Relaxed structures: Li2AlBS4

In Li2AlBS4, one B atom in 8 was replaced by Be, Si or Ge. All runs used one cell of 64 atoms, in which the atoms and the lattice relaxed.

Li2AlBS4 (I-4), relaxed in r2SCAN:
{"group": "I-4", "cell": {"a": 5.476, "c": 9.263}, "sites": [["Al", "2b", 0, 0, 0.5], ["B", "2d", 0, 0.5, 0.75], ["Li", "2a", 0, 0, 0], ["Li", "2c", 0, 0.5, 0.25], ["S", "8g", 0.1991, 0.7184, 0.6336]]}

Li2AlBS4 (I-4), relaxed in PBEsol:
{"group": "I-4", "cell": {"a": 5.464, "c": 9.165}, "sites": [["Al", "2b", 0, 0, 0.5], ["B", "2d", 0, 0.5, 0.75], ["Li", "2a", 0, 0, 0], ["Li", "2c", 0, 0.5, 0.25], ["S", "8g", 0.2008, 0.7169, 0.634]]}

Li2AlBS4 (I-4), relaxed in r2SCAN+D3(BJ):
{"group": "I-4", "cell": {"a": 5.439, "c": 9.214}, "sites": [["Al", "2b", 0, 0, 0.5], ["B", "2d", 0, 0.5, 0.75], ["Li", "2a", 0, 0, 0], ["Li", "2c", 0, 0.5, 0.25], ["S", "8g", 0.2013, 0.7183, 0.6336]]}

Li2AlBS4 (I-4), relaxed in HSEsol:
{"group": "I-4", "cell": {"a": 5.438, "c": 9.166}, "sites": [["Al", "2b", 0, 0, 0.5], ["B", "2d", 0, 0.5, 0.75], ["Li", "2a", 0, 0, 0], ["Li", "2c", 0, 0.5, 0.25], ["S", "8g", 0.2001, 0.7173, 0.6339]]}

Be substituting for B in Li2AlBS4 (I-4), 1 in 8, spin-polarized, relaxed in r2SCAN:
{"group": "I-4", "cell": {"a": 10.979, "c": 18.562}, "sites": [["Al", "8g", 0.0001, 0.7506, 0.3746], ["Al", "8g", 0.0044, 0.7466, 0.8748], ["B", "2b", 0, 0, 0.5], ["B", "4f", 0, 0.5, 0.0004], ["B", "8g", 0.248, 0.2499, 0.7516], ["Be", "2a", 0, 0, 0], ["Li", "2c", 0, 0.5, 0.25], ["Li", "2d", 0, 0.5, 0.75], ["Li", "4e", 0, 0, 0.2472], ["Li", "8g", 0.0001, 0.2498, 0.6248], ["Li", "8g", 0.0023, 0.2508, 0.1259], ["Li", "8g", 0.249, 0.7509, 0.5011], ["S", "8g", 0.0986, 0.3921, 0.9416], ["S", "8g", 0.0989, 0.3915, 0.4406], ["S", "8g", 0.0993, 0.8906, 0.4421], ["S", "8g", 0.1085, 0.8807, 0.9391], ["S", "8g", 0.1392, 0.1516, 0.8105], ["S", "8g", 0.1398, 0.653, 0.3061], ["S", "8g", 0.1411, 0.1499, 0.3082], ["S", "8g", 0.142, 0.6466, 0.8053]]}

Be substituting for B in Li2AlBS4 (I-4), 1 in 8, spin-polarized, relaxed in PBEsol:
{"group": "I-4", "cell": {"a": 10.955, "c": 18.344}, "sites": [["Al", "8g", 0.0001, 0.2507, 0.1244], ["Al", "8g", 0.0048, 0.2465, 0.6249], ["B", "2c", 0, 0.5, 0.25], ["B", "4e", 0, 0, 0.2493], ["B", "8g", 0.248, 0.75, 0.5017], ["Be", "2d", 0, 0.5, 0.75], ["Li", "2a", 0, 0, 0], ["Li", "2b", 0, 0, 0.5], ["Li", "4f", 0, 0.5, 0.5035], ["Li", "8g", 0.0001, 0.7498, 0.3747], ["Li", "8g", 0.0026, 0.7509, 0.8761], ["Li", "8g", 0.2489, 0.2511, 0.2515], ["S", "8g", 0.0992, 0.8928, 0.6919], ["S", "8g", 0.0997, 0.8923, 0.1905], ["S", "8g", 0.1002, 0.3913, 0.1923], ["S", "8g", 0.1095, 0.3815, 0.6895], ["S", "8g", 0.1401, 0.6511, 0.5607], ["S", "8g", 0.1405, 0.1522, 0.0557], ["S", "8g", 0.1417, 0.6487, 0.0579], ["S", "8g", 0.1428, 0.1456, 0.555]]}

Be substituting for B in Li2AlBS4 (I-4), 1 in 8, spin-polarized, relaxed in r2SCAN+D3(BJ):
{"group": "I-4", "cell": {"a": 10.908, "c": 18.441}, "sites": [["Al", "8g", 0.0002, 0.7506, 0.3746], ["Al", "8g", 0.0044, 0.7467, 0.8749], ["B", "2b", 0, 0, 0.5], ["B", "4f", 0, 0.5, 0.0004], ["B", "8g", 0.2481, 0.2499, 0.7517], ["Be", "2a", 0, 0, 0], ["Li", "2c", 0, 0.5, 0.25], ["Li", "2d", 0, 0.5, 0.75], ["Li", "4e", 0, 0, 0.2473], ["Li", "8g", 0.0002, 0.2498, 0.6248], ["Li", "8g", 0.0022, 0.2508, 0.1259], ["Li", "8g", 0.2487, 0.7512, 0.5015], ["S", "8g", 0.0996, 0.3922, 0.9416], ["S", "8g", 0.0999, 0.3916, 0.4405], ["S", "8g", 0.1005, 0.8907, 0.4421], ["S", "8g", 0.1098, 0.8807, 0.9394], ["S", "8g", 0.1393, 0.1506, 0.8106], ["S", "8g", 0.1399, 0.6518, 0.3061], ["S", "8g", 0.141, 0.1488, 0.3083], ["S", "8g", 0.142, 0.6457, 0.8053]]}

Be substituting for B in Li2AlBS4 (I-4), 1 in 8, spin-polarized, relaxed in HSE06:
{"group": "I-4", "cell": {"a": 10.948, "c": 18.571}, "sites": [["Al", "8g", 0.0001, 0.7496, 0.1246], ["Al", "8g", 0.004, 0.2461, 0.6248], ["B", "2c", 0, 0.5, 0.25], ["B", "4e", 0, 0, 0.2496], ["B", "8g", 0.2479, 0.7497, 0.5014], ["Be", "2d", 0, 0.5, 0.75], ["Li", "2a", 0, 0, 0], ["Li", "2b", 0, 0, 0.5], ["Li", "4f", 0, 0.5, 0.5024], ["Li", "8g", 0.0001, 0.7497, 0.3749], ["Li", "8g", 0.002, 0.7509, 0.8759], ["Li", "8g", 0.2483, 0.2513, 0.2507], ["S", "8g", 0.0989, 0.8925, 0.6919], ["S", "8g", 0.099, 0.8919, 0.1909], ["S", "8g", 0.0991, 0.391, 0.1921], ["S", "8g", 0.1086, 0.3806, 0.6894], ["S", "8g", 0.1394, 0.6516, 0.5602], ["S", "8g", 0.1401, 0.153, 0.0562], ["S", "8g", 0.1416, 0.6503, 0.058], ["S", "8g", 0.1423, 0.1467, 0.5554]]}

Be substituting for B in Li2AlBS4 (I-4), 1 in 8, spin-polarized, relaxed in HSEsol:
{"group": "I-4", "cell": {"a": 10.91, "c": 18.334}, "sites": [["Al", "8g", 0.0001, 0.7505, 0.3746], ["Al", "8g", 0.0042, 0.7462, 0.875], ["B", "2b", 0, 0, 0.5], ["B", "4f", 0, 0.5, 0.0005], ["B", "8g", 0.2479, 0.2498, 0.7516], ["Be", "2a", 0, 0, 0], ["Li", "2c", 0, 0.5, 0.25], ["Li", "2d", 0, 0.5, 0.75], ["Li", "4e", 0, 0, 0.2474], ["Li", "8g", 0.0003, 0.2498, 0.6249], ["Li", "8g", 0.0022, 0.2509, 0.126], ["Li", "8g", 0.2481, 0.7516, 0.5014], ["S", "8g", 0.0992, 0.3929, 0.9418], ["S", "8g", 0.0994, 0.3922, 0.4406], ["S", "8g", 0.0996, 0.8913, 0.4421], ["S", "8g", 0.1093, 0.8807, 0.9397], ["S", "8g", 0.1396, 0.1512, 0.8105], ["S", "8g", 0.1404, 0.6525, 0.3061], ["S", "8g", 0.1418, 0.1497, 0.3082], ["S", "8g", 0.1425, 0.6463, 0.8053]]}

Si substituting for B in Li2AlBS4 (I-4), 1 in 8, spin-polarized, relaxed in r2SCAN (doubtful: the k-mesh, or the interpolation on it, may be too coarse):
{"group": "I-4", "cell": {"a": 10.985, "c": 18.68}, "sites": [["Al", "8g", 0.0003, 0.7507, 0.3743], ["Al", "8g", 0.0045, 0.7415, 0.872], ["B", "2b", 0, 0, 0.5], ["B", "4f", 0, 0.5, 0.0006], ["B", "8g", 0.2466, 0.2488, 0.7522], ["Li", "2c", 0, 0.5, 0.25], ["Li", "2d", 0, 0.5, 0.75], ["Li", "4e", 0, 0, 0.2503], ["Li", "8g", 0.0002, 0.2499, 0.6242], ["Li", "8g", 0.0012, 0.2558, 0.1292], ["Li", "8g", 0.2439, 0.2442, 0.496], ["S", "8g", 0.0979, 0.3914, 0.942], ["S", "8g", 0.0982, 0.3911, 0.4406], ["S", "8g", 0.0987, 0.8907, 0.442], ["S", "8g", 0.115, 0.8749, 0.9365], ["S", "8g", 0.1373, 0.1509, 0.8108], ["S", "8g", 0.1385, 0.6544, 0.3049], ["S", "8g", 0.1428, 0.151, 0.3089], ["S", "8g", 0.1432, 0.6444, 0.8043], ["Si", "2a", 0, 0, 0]]}

Si substituting for B in Li2AlBS4 (I-4), 1 in 8, spin-polarized, relaxed in PBEsol (doubtful: the k-mesh, or the interpolation on it, may be too coarse):
{"group": "I-4", "cell": {"a": 10.959, "c": 18.467}, "sites": [["Al", "8g", 0.0004, 0.2506, 0.1243], ["Al", "8g", 0.0045, 0.2413, 0.6218], ["B", "2c", 0, 0.5, 0.25], ["B", "4e", 0, 0, 0.2493], ["B", "8g", 0.2466, 0.7487, 0.5025], ["Li", "2a", 0, 0, 0], ["Li", "2b", 0, 0, 0.5], ["Li", "4f", 0, 0.5, 0.0008], ["Li", "8g", 0.0004, 0.7501, 0.3739], ["Li", "8g", 0.0012, 0.756, 0.8794], ["Li", "8g", 0.2436, 0.744, 0.2452], ["S", "8g", 0.0986, 0.8921, 0.6921], ["S", "8g", 0.0989, 0.8919, 0.1906], ["S", "8g", 0.0996, 0.3914, 0.1922], ["S", "8g", 0.1164, 0.3753, 0.6867], ["S", "8g", 0.1379, 0.6498, 0.5607], ["S", "8g", 0.1392, 0.1536, 0.0545], ["S", "8g", 0.1434, 0.8558, 0.4462], ["S", "8g", 0.1437, 0.6502, 0.059], ["Si", "2d", 0, 0.5, 0.75]]}

Si substituting for B in Li2AlBS4 (I-4), 1 in 8, spin-polarized, relaxed in r2SCAN+D3(BJ) (doubtful: the k-mesh, or the interpolation on it, may be too coarse):
{"group": "I-4", "cell": {"a": 10.911, "c": 18.564}, "sites": [["Al", "8g", 0.0004, 0.7507, 0.3743], ["Al", "8g", 0.0046, 0.7417, 0.8721], ["B", "2b", 0, 0, 0.5], ["B", "4f", 0, 0.5, 0.0007], ["B", "8g", 0.2466, 0.2488, 0.7523], ["Li", "2c", 0, 0.5, 0.25], ["Li", "2d", 0, 0.5, 0.75], ["Li", "4e", 0, 0, 0.2505], ["Li", "8g", 0.0003, 0.25, 0.6241], ["Li", "8g", 0.0013, 0.2558, 0.1292], ["Li", "8g", 0.2437, 0.244, 0.4954], ["S", "8g", 0.0989, 0.3915, 0.9419], ["S", "8g", 0.0992, 0.3912, 0.4405], ["S", "8g", 0.0998, 0.8907, 0.442], ["S", "8g", 0.1163, 0.875, 0.9368], ["S", "8g", 0.1372, 0.1497, 0.8108], ["S", "8g", 0.1385, 0.6533, 0.3048], ["S", "8g", 0.1428, 0.1499, 0.309], ["S", "8g", 0.1434, 0.6435, 0.8043], ["Si", "2a", 0, 0, 0]]}

Si substituting for B in Li2AlBS4 (I-4), 1 in 8, spin-polarized, relaxed in HSE06:
{"group": "I-4", "cell": {"a": 10.96, "c": 18.736}, "sites": [["Al", "8g", 0.0003, 0.7509, 0.3741], ["Al", "8g", 0.0063, 0.7408, 0.872], ["B", "2b", 0, 0, 0.5], ["B", "4f", 0, 0.5, 0.0008], ["B", "8g", 0.2458, 0.2488, 0.7528], ["Li", "2c", 0, 0.5, 0.25], ["Li", "2d", 0, 0.5, 0.75], ["Li", "4e", 0, 0, 0.2492], ["Li", "8g", 0.0002, 0.2501, 0.6242], ["Li", "8g", 0.0023, 0.256, 0.1295], ["Li", "8g", 0.2435, 0.244, 0.4957], ["S", "8g", 0.0973, 0.3919, 0.9421], ["S", "8g", 0.0977, 0.3914, 0.4404], ["S", "8g", 0.0985, 0.891, 0.4422], ["S", "8g", 0.1181, 0.872, 0.9358], ["S", "8g", 0.137, 0.1515, 0.8114], ["S", "8g", 0.1384, 0.6555, 0.304], ["S", "8g", 0.1432, 0.1509, 0.3088], ["S", "8g", 0.1433, 0.3562, 0.6968], ["Si", "2a", 0, 0, 0]]}

Ge substituting for B in Li2AlBS4 (I-4), 1 in 8, spin-polarized, relaxed in r2SCAN:
{"group": "I-4", "cell": {"a": 11.004, "c": 18.757}, "sites": [["Al", "8g", 0.0002, 0.2513, 0.1239], ["Al", "8g", 0.0078, 0.2395, 0.6216], ["B", "2c", 0, 0.5, 0.25], ["B", "4e", 0, 0, 0.249], ["B", "8g", 0.2447, 0.7486, 0.5034], ["Ge", "2d", 0, 0.5, 0.75], ["Li", "2a", 0, 0, 0], ["Li", "2b", 0, 0, 0.5], ["Li", "4f", 0, 0.5, 0.5013], ["Li", "8g", 0.0001, 0.7501, 0.3738], ["Li", "8g", 0.0023, 0.7578, 0.8813], ["Li", "8g", 0.2431, 0.7435, 0.2445], ["S", "8g", 0.0966, 0.8917, 0.6918], ["S", "8g", 0.0973, 0.8912, 0.1897], ["S", "8g", 0.0983, 0.3906, 0.1921], ["S", "8g", 0.1243, 0.3681, 0.6829], ["S", "8g", 0.1357, 0.6519, 0.5624], ["S", "8g", 0.1371, 0.1569, 0.0531], ["S", "8g", 0.1419, 0.8557, 0.4473], ["S", "8g", 0.1435, 0.6508, 0.0591]]}

Ge substituting for B in Li2AlBS4 (I-4), 1 in 8, spin-polarized, relaxed in PBEsol:
{"group": "I-4", "cell": {"a": 10.978, "c": 18.549}, "sites": [["Al", "8g", 0.0003, 0.7514, 0.3738], ["Al", "8g", 0.0083, 0.7392, 0.8716], ["B", "2b", 0, 0, 0.5], ["B", "4f", 0, 0.5, 0.0012], ["B", "8g", 0.2445, 0.2486, 0.7538], ["Ge", "2a", 0, 0, 0], ["Li", "2c", 0, 0.5, 0.25], ["Li", "2d", 0, 0.5, 0.75], ["Li", "4e", 0, 0, 0.2487], ["Li", "8g", 0.0004, 0.2503, 0.6234], ["Li", "8g", 0.0024, 0.2582, 0.132], ["Li", "8g", 0.2427, 0.2433, 0.4933], ["S", "8g", 0.0971, 0.3924, 0.9421], ["S", "8g", 0.098, 0.3921, 0.4395], ["S", "8g", 0.0992, 0.8912, 0.4424], ["S", "8g", 0.1262, 0.8682, 0.933], ["S", "8g", 0.1362, 0.1512, 0.8127], ["S", "8g", 0.1376, 0.6564, 0.3023], ["S", "8g", 0.1408, 0.3546, 0.6978], ["S", "8g", 0.1445, 0.1498, 0.3091]]}

Ge substituting for B in Li2AlBS4 (I-4), 1 in 8, spin-polarized, relaxed in r2SCAN+D3(BJ):
{"group": "I-4", "cell": {"a": 10.929, "c": 18.647}, "sites": [["Al", "8g", 0.0003, 0.7513, 0.3738], ["Al", "8g", 0.0081, 0.7395, 0.8717], ["B", "2b", 0, 0, 0.5], ["B", "4f", 0, 0.5, 0.0011], ["B", "8g", 0.2447, 0.2486, 0.7535], ["Ge", "2a", 0, 0, 0], ["Li", "2c", 0, 0.5, 0.25], ["Li", "2d", 0, 0.5, 0.75], ["Li", "4e", 0, 0, 0.2489], ["Li", "8g", 0.0003, 0.2501, 0.6236], ["Li", "8g", 0.0023, 0.2579, 0.1315], ["Li", "8g", 0.2428, 0.2433, 0.4938], ["S", "8g", 0.0975, 0.3917, 0.9418], ["S", "8g", 0.0984, 0.3914, 0.4395], ["S", "8g", 0.0995, 0.8906, 0.4422], ["S", "8g", 0.1258, 0.8681, 0.9331], ["S", "8g", 0.1356, 0.1509, 0.8125], ["S", "8g", 0.137, 0.6559, 0.3029], ["S", "8g", 0.1409, 0.3555, 0.6972], ["S", "8g", 0.1435, 0.1496, 0.3092]]}

Ge substituting for B in Li2AlBS4 (I-4), 1 in 8, spin-polarized, relaxed in HSE06:
{"group": "I-4", "cell": {"a": 10.968, "c": 18.79}, "sites": [["Al", "8g", 0.0001, 0.7513, 0.3739], ["Al", "8g", 0.0076, 0.7392, 0.8714], ["B", "2b", 0, 0, 0.5], ["B", "4f", 0, 0.5, 0.0009], ["B", "8g", 0.2448, 0.2486, 0.7533], ["Ge", "2a", 0, 0, 0], ["Li", "2c", 0, 0.5, 0.25], ["Li", "2d", 0, 0.5, 0.75], ["Li", "4e", 0, 0, 0.2485], ["Li", "8g", 0, 0.75, 0.6239], ["Li", "8g", 0.0022, 0.258, 0.1313], ["Li", "8g", 0.2429, 0.2435, 0.4951], ["S", "8g", 0.0967, 0.3918, 0.9421], ["S", "8g", 0.0974, 0.3914, 0.44], ["S", "8g", 0.0982, 0.891, 0.4422], ["S", "8g", 0.1243, 0.8682, 0.9326], ["S", "8g", 0.1362, 0.152, 0.812], ["S", "8g", 0.1373, 0.6568, 0.303], ["S", "8g", 0.1418, 0.3554, 0.6974], ["S", "8g", 0.1437, 0.1509, 0.3087]]}

Ge substituting for B in Li2AlBS4 (I-4), 1 in 8, spin-polarized, relaxed in HSEsol:
{"group": "I-4", "cell": {"a": 10.924, "c": 18.559}, "sites": [["Al", "8g", 0.0003, 0.2513, 0.1238], ["Al", "8g", 0.0081, 0.2392, 0.6216], ["B", "2c", 0, 0.5, 0.25], ["B", "4e", 0, 0, 0.2488], ["B", "8g", 0.2446, 0.7486, 0.5036], ["Ge", "2d", 0, 0.5, 0.75], ["Li", "2a", 0, 0, 0], ["Li", "2b", 0, 0, 0.5], ["Li", "4f", 0, 0.5, 0.5014], ["Li", "8g", 0.0002, 0.7502, 0.3736], ["Li", "8g", 0.0024, 0.758, 0.8816], ["Li", "8g", 0.2429, 0.7434, 0.244], ["S", "8g", 0.0969, 0.8921, 0.692], ["S", "8g", 0.0978, 0.8918, 0.1896], ["S", "8g", 0.0988, 0.3911, 0.1923], ["S", "8g", 0.1252, 0.3684, 0.6831], ["S", "8g", 0.1361, 0.6515, 0.5625], ["S", "8g", 0.1375, 0.1566, 0.0527], ["S", "8g", 0.1412, 0.8551, 0.4476], ["S", "8g", 0.1441, 0.6503, 0.0591]]}
